Relaxed structures: RuCo2Ni2Si10

Biaxial strain was applied to RuCo2Ni2Si10 in the (0001) plane. Positive strain is tensile. The atoms and the rest of the lattice relaxed, so that the only stress is the imposed one.

RuCo2Ni2Si10 (R3m), unstable to distortion according to a learned potential, relaxed in r2SCAN:
{"group": "R3m", "cell": {"a": 3.774, "c": 47.829}, "sites": [["Co", "3a", 0, 0, 0.1969], ["Co", "3a", 0, 0, 0.7985], ["Ni", "3a", 0, 0, 0.0034], ["Ni", "3a", 0, 0, 0.4008], ["Ru", "3a", 0, 0, 0.6009], ["Si", "3a", 0, 0, 0.0518], ["Si", "3a", 0, 0, 0.1491], ["Si", "3a", 0, 0, 0.2435], ["Si", "3a", 0, 0, 0.3524], ["Si", "3a", 0, 0, 0.4509], ["Si", "3a", 0, 0, 0.5472], ["Si", "3a", 0, 0, 0.6517], ["Si", "3a", 0, 0, 0.7517], ["Si", "3a", 0, 0, 0.847], ["Si", "3a", 0, 0, 0.9542]]}

RuCo2Ni2Si10 (R3m), -1.2% biaxial strain in the (0001) plane, relaxed in r2SCAN:
{"group": "R3m", "cell": {"a": 3.729, "c": 48.22}, "sites": [["Co", "3a", 0, 0, 0.2016], ["Co", "3a", 0, 0, 0.8032], ["Ni", "3a", 0, 0, 0.5992], ["Ni", "3a", 0, 0, 0.9965], ["Ru", "3a", 0, 0, 0.3989], ["Si", "3a", 0, 0, 0.0452], ["Si", "3a", 0, 0, 0.1535], ["Si", "3a", 0, 0, 0.2481], ["Si", "3a", 0, 0, 0.3483], ["Si", "3a", 0, 0, 0.4527], ["Si", "3a", 0, 0, 0.5495], ["Si", "3a", 0, 0, 0.6472], ["Si", "3a", 0, 0, 0.757], ["Si", "3a", 0, 0, 0.8508], ["Si", "3a", 0, 0, 0.9484]]}

RuCo2Ni2Si10 (R3m), -1.2% biaxial strain in the (0001) plane, relaxed in PBEsol:
{"group": "R3m", "cell": {"a": 3.731, "c": 48.125}, "sites": [["Co", "3a", 0, 0, 0.1968], ["Co", "3a", 0, 0, 0.7985], ["Ni", "3a", 0, 0, 0.0034], ["Ni", "3a", 0, 0, 0.4009], ["Ru", "3a", 0, 0, 0.6008], ["Si", "3a", 0, 0, 0.0516], ["Si", "3a", 0, 0, 0.1493], ["Si", "3a", 0, 0, 0.2434], ["Si", "3a", 0, 0, 0.3527], ["Si", "3a", 0, 0, 0.4507], ["Si", "3a", 0, 0, 0.5473], ["Si", "3a", 0, 0, 0.6515], ["Si", "3a", 0, 0, 0.7519], ["Si", "3a", 0, 0, 0.8467], ["Si", "3a", 0, 0, 0.9544]]}

RuCo2Ni2Si10 (R3m), -2.4% biaxial strain in the (0001) plane, relaxed in r2SCAN:
{"group": "R3m", "cell": {"a": 3.684, "c": 48.653}, "sites": [["Co", "3a", 0, 0, 0.1967], ["Co", "3a", 0, 0, 0.7983], ["Ni", "3a", 0, 0, 0.0036], ["Ni", "3a", 0, 0, 0.4008], ["Ru", "3a", 0, 0, 0.6012], ["Si", "3a", 0, 0, 0.0513], ["Si", "3a", 0, 0, 0.1495], ["Si", "3a", 0, 0, 0.2426], ["Si", "3a", 0, 0, 0.3533], ["Si", "3a", 0, 0, 0.4501], ["Si", "3a", 0, 0, 0.5475], ["Si", "3a", 0, 0, 0.6516], ["Si", "3a", 0, 0, 0.7522], ["Si", "3a", 0, 0, 0.846], ["Si", "3a", 0, 0, 0.9554]]}

RuCo2Ni2Si10 (R3m), -2.4% biaxial strain in the (0001) plane, relaxed in PBEsol:
{"group": "R3m", "cell": {"a": 3.686, "c": 48.596}, "sites": [["Co", "3a", 0, 0, 0.1968], ["Co", "3a", 0, 0, 0.7984], ["Ni", "3a", 0, 0, 0.0034], ["Ni", "3a", 0, 0, 0.4009], ["Ru", "3a", 0, 0, 0.6009], ["Si", "3a", 0, 0, 0.0513], ["Si", "3a", 0, 0, 0.1495], ["Si", "3a", 0, 0, 0.2429], ["Si", "3a", 0, 0, 0.3532], ["Si", "3a", 0, 0, 0.4503], ["Si", "3a", 0, 0, 0.5474], ["Si", "3a", 0, 0, 0.6514], ["Si", "3a", 0, 0, 0.7523], ["Si", "3a", 0, 0, 0.8463], ["Si", "3a", 0, 0, 0.955]]}

RuCo2Ni2Si10 (R3m), -3.6% biaxial strain in the (0001) plane, relaxed in r2SCAN:
{"group": "R3m", "cell": {"a": 3.638, "c": 49.424}, "sites": [["Co", "3a", 0, 0, 0.1968], ["Co", "3a", 0, 0, 0.7984], ["Ni", "3a", 0, 0, 0.0033], ["Ni", "3a", 0, 0, 0.4007], ["Ru", "3a", 0, 0, 0.6012], ["Si", "3a", 0, 0, 0.0507], ["Si", "3a", 0, 0, 0.15], ["Si", "3a", 0, 0, 0.2421], ["Si", "3a", 0, 0, 0.3539], ["Si", "3a", 0, 0, 0.4495], ["Si", "3a", 0, 0, 0.5477], ["Si", "3a", 0, 0, 0.6512], ["Si", "3a", 0, 0, 0.7529], ["Si", "3a", 0, 0, 0.8455], ["Si", "3a", 0, 0, 0.9559]]}

RuCo2Ni2Si10 (R3m), -3.6% biaxial strain in the (0001) plane, relaxed in PBEsol:
{"group": "R3m", "cell": {"a": 3.64, "c": 49.41}, "sites": [["Co", "3a", 0, 0, 0.2014], ["Co", "3a", 0, 0, 0.803], ["Ni", "3a", 0, 0, 0.5992], ["Ni", "3a", 0, 0, 0.9968], ["Ru", "3a", 0, 0, 0.3992], ["Si", "3a", 0, 0, 0.0444], ["Si", "3a", 0, 0, 0.1542], ["Si", "3a", 0, 0, 0.2471], ["Si", "3a", 0, 0, 0.349], ["Si", "3a", 0, 0, 0.4523], ["Si", "3a", 0, 0, 0.5503], ["Si", "3a", 0, 0, 0.6462], ["Si", "3a", 0, 0, 0.7576], ["Si", "3a", 0, 0, 0.8499], ["Si", "3a", 0, 0, 0.9493]]}

RuCo2Ni2Si10 (R3m), -3.6% biaxial strain in the (0001) plane, other dimensions held, relaxed in r2SCAN:
{"group": "R3m", "cell": {"a": 3.638, "c": 47.817}, "sites": [["Co", "3a", 0, 0, 0.1967], ["Co", "3a", 0, 0, 0.7983], ["Ni", "3a", 0, 0, 0.0036], ["Ni", "3a", 0, 0, 0.4008], ["Ru", "3a", 0, 0, 0.601], ["Si", "3a", 0, 0, 0.0514], ["Si", "3a", 0, 0, 0.1494], ["Si", "3a", 0, 0, 0.2427], ["Si", "3a", 0, 0, 0.3532], ["Si", "3a", 0, 0, 0.4501], ["Si", "3a", 0, 0, 0.5474], ["Si", "3a", 0, 0, 0.6517], ["Si", "3a", 0, 0, 0.7521], ["Si", "3a", 0, 0, 0.8462], ["Si", "3a", 0, 0, 0.9554]]}

RuCo2Ni2Si10 (R3m), -3.6% biaxial strain in the (0001) plane, other dimensions held, relaxed in PBEsol:
{"group": "R3m", "cell": {"a": 3.64, "c": 47.701}, "sites": [["Co", "3a", 0, 0, 0.2016], ["Co", "3a", 0, 0, 0.8032], ["Ni", "3a", 0, 0, 0.5991], ["Ni", "3a", 0, 0, 0.9965], ["Ru", "3a", 0, 0, 0.3992], ["Si", "3a", 0, 0, 0.0449], ["Si", "3a", 0, 0, 0.1536], ["Si", "3a", 0, 0, 0.2479], ["Si", "3a", 0, 0, 0.3484], ["Si", "3a", 0, 0, 0.4526], ["Si", "3a", 0, 0, 0.5498], ["Si", "3a", 0, 0, 0.6469], ["Si", "3a", 0, 0, 0.7569], ["Si", "3a", 0, 0, 0.8506], ["Si", "3a", 0, 0, 0.9486]]}
